Relaxed structures: SrMg2N2

In SrMg2N2, every N atom was replaced by P or Bi. Each began in the structure of SrMg2N2, and the atoms and the lattice relaxed within its symmetry.

SrMg2N2 (P-3m1), relaxed in LDA (ABINIT):
{"group": "P-3m1", "cell": {"a": 3.566, "c": 6.243}, "sites": [["Mg", "2d", "1/3", "2/3", 0.3677], ["N", "2d", "1/3", "2/3", 0.722], ["Sr", "1a", 0, 0, 0]]}

SrMg2P2 (P-3m1), relaxed in LDA (ABINIT):
{"group": "P-3m1", "cell": {"a": 4.236, "c": 7.089}, "sites": [["Mg", "2d", "1/3", "2/3", 0.3699], ["P", "2d", "1/3", "2/3", 0.7385], ["Sr", "1a", 0, 0, 0]]}

SrMg2Bi2 (P-3m1), relaxed in r2SCAN (VASP):
{"group": "P-3m1", "cell": {"a": 4.81, "c": 7.987}, "sites": [["Bi", "2d", "1/3", "2/3", 0.7451], ["Mg", "2d", "1/3", "2/3", 0.3747], ["Sr", "1a", 0, 0, 0]]}

SrMg2Bi2 (P-3m1), relaxed in LDA (ABINIT):
{"group": "P-3m1", "cell": {"a": 4.739, "c": 7.777}, "sites": [["Bi", "2d", "1/3", "2/3", 0.7503], ["Mg", "2d", "1/3", "2/3", 0.3729], ["Sr", "1a", 0, 0, 0]]}
